Relaxed structures: HgSe

In HgSe, a fraction x of the Hg atoms was replaced by Cd. Every composition used one cell of 8 atoms with 4 of these sites, and the atoms and the lattice relaxed.

CdHg3Se4 (P-43m), relaxed in PBEsol (Quantum ESPRESSO):
{"group": "P-43m", "cell": {"a": 6.128}, "sites": [["Cd", "1a", 0, 0, 0], ["Hg", "3c", 0, 0.5, 0.5], ["Se", "4e", 0.2488, 0.2488, 0.2488]]}

CdHg3Se4 (P-43m), relaxed in LDA (VASP):
{"group": "P-43m", "cell": {"a": 6.071}, "sites": [["Cd", "1a", 0, 0, 0], ["Hg", "3c", 0, 0.5, 0.5], ["Se", "4e", 0.2485, 0.2485, 0.2485]]}

Cd3HgSe4 (P-43m), relaxed in PBEsol (Quantum ESPRESSO):
{"group": "P-43m", "cell": {"a": 6.102}, "sites": [["Cd", "3d", 0, 0, 0.5], ["Hg", "1b", 0.5, 0.5, 0.5], ["Se", "4e", 0.2485, 0.2485, 0.7515]]}

Cd3HgSe4 (P-43m), relaxed in LDA (VASP):
{"group": "P-43m", "cell": {"a": 6.04}, "sites": [["Cd", "3d", 0, 0, 0.5], ["Hg", "1b", 0.5, 0.5, 0.5], ["Se", "4e", 0.2482, 0.2482, 0.7518]]}

CdSe (F-43m), relaxed in PBE (CP2K):
{"group": "F-43m", "cell": {"a": 6.228}, "sites": [["Cd", "4a", 0, 0, 0], ["Se", "4c", 0.25, 0.25, 0.25]]}
